Relaxed structures: AgNCO

In AgNCO, every Ag atom was replaced by Cu or Au. Each began in the structure of AgNCO, and the atoms and the lattice relaxed within its symmetry.

CuNCO (Cmcm), unstable to distortion according to a learned potential, relaxed in r2SCAN+D3(BJ) (VASP):
{"group": "Cmcm", "cell": {"a": 3.931, "b": 10.0, "c": 5.004}, "sites": [["C", "4c", 0, 0.1474, 0.25], ["Cu", "4a", 0, 0, 0], ["N", "4c", 0, 0.2656, 0.25], ["O", "4c", 0, 0.3901, 0.25]]}

CuNCO (Cmcm), unstable to distortion according to a learned potential, relaxed in rev-vdW-DF2 (VASP):
{"group": "Cmcm", "cell": {"a": 4.186, "b": 10.045, "c": 5.021}, "sites": [["C", "4c", 0, 0.1464, 0.25], ["Cu", "4a", 0, 0, 0], ["N", "4c", 0, 0.2649, 0.25], ["O", "4c", 0, 0.3886, 0.25]]}

CuNCO (Cmcm), unstable to distortion according to a learned potential, relaxed in vdW-DF2 (VASP) (doubtful: it relaxed to a cell whose proportions differ from the given one's by over 8%):
{"group": "Cmcm", "cell": {"a": 4.405, "b": 10.24, "c": 5.231}, "sites": [["C", "4c", 0, 0.1441, 0.25], ["Cu", "4a", 0, 0, 0], ["N", "4c", 0, 0.2602, 0.25], ["O", "4c", 0, 0.3826, 0.25]]}

CuNCO (Cmcm), unstable to distortion according to a learned potential, relaxed in HSE06+D3 (VASP):
{"group": "Cmcm", "cell": {"a": 4.096, "b": 10.079, "c": 5.115}, "sites": [["C", "4c", 0, 0.146, 0.25], ["Cu", "4a", 0, 0, 0], ["N", "4c", 0, 0.2622, 0.25], ["O", "4c", 0, 0.3844, 0.25]]}

AuNCO (Cmcm), relaxed in r2SCAN+D3(BJ) (VASP):
{"group": "Cmcm", "cell": {"a": 3.235, "b": 13.392, "c": 5.59}, "sites": [["Au", "4a", 0, 0, 0], ["C", "4c", 0, 0.1121, 0.25], ["N", "4c", 0, 0.2008, 0.25], ["O", "4c", 0, 0.2909, 0.25]]}

AuNCO (Cmcm), relaxed in rev-vdW-DF2 (VASP):
{"group": "Cmcm", "cell": {"a": 3.258, "b": 13.721, "c": 5.613}, "sites": [["Au", "4a", 0, 0, 0], ["C", "4c", 0, 0.1098, 0.25], ["N", "4c", 0, 0.197, 0.25], ["O", "4c", 0, 0.2853, 0.25]]}

AuNCO (Cmcm), relaxed in vdW-DF2 (VASP):
{"group": "Cmcm", "cell": {"a": 3.465, "b": 13.538, "c": 5.949}, "sites": [["Au", "4a", 0, 0, 0], ["C", "4c", 0, 0.1107, 0.25], ["N", "4c", 0, 0.199, 0.25], ["O", "4c", 0, 0.2895, 0.25]]}

AuNCO (Cmcm), relaxed in HSE06+D3 (VASP):
{"group": "Cmcm", "cell": {"a": 3.42, "b": 13.485, "c": 5.658}, "sites": [["Au", "4a", 0, 0, 0], ["C", "4c", 0, 0.1102, 0.25], ["N", "4c", 0, 0.1977, 0.25], ["O", "4c", 0, 0.2865, 0.25]]}

AuNCO (Cmcm), held on the lattice of AgNCO, relaxed in r2SCAN+D3(BJ) (VASP):
{"group": "Cmcm", "cell": {"a": 3.613, "b": 10.957, "c": 5.842}, "sites": [["Au", "4a", 0, 0, 0], ["C", "4c", 0, 0.1303, 0.75], ["N", "4c", 0, 0.2385, 0.75], ["O", "4c", 0, 0.3493, 0.75]]}

AuNCO (Cmcm), held on the lattice of AgNCO, relaxed in rev-vdW-DF2 (VASP) (doubtful: it relaxed to a cell whose proportions differ from the given one's by over 8%):
{"group": "Cmcm", "cell": {"a": 3.91, "b": 10.879, "c": 5.799}, "sites": [["Au", "4a", 0, 0, 0], ["C", "4c", 0, 0.1336, 0.75], ["N", "4c", 0, 0.2432, 0.75], ["O", "4c", 0, 0.3555, 0.75]]}

AuNCO (Cmcm), held on the lattice of AgNCO, relaxed in vdW-DF2 (VASP) (doubtful: it relaxed to a cell whose proportions differ from the given one's by over 8%):
{"group": "Cmcm", "cell": {"a": 3.985, "b": 10.955, "c": 6.15}, "sites": [["Au", "4a", 0, 0, 0], ["C", "4c", 0, 0.131, 0.75], ["N", "4c", 0, 0.2398, 0.75], ["O", "4c", 0, 0.3523, 0.75]]}

AuNCO (Cmcm), held on the lattice of AgNCO, relaxed in HSE06+D3 (VASP) (doubtful: it relaxed to a cell whose proportions differ from the given one's by over 8%):
{"group": "Cmcm", "cell": {"a": 4.018, "b": 10.816, "c": 5.856}, "sites": [["Au", "4a", 0, 0, 0], ["C", "4c", 0, 0.1327, 0.75], ["N", "4c", 0, 0.2415, 0.75], ["O", "4c", 0, 0.3532, 0.75]]}
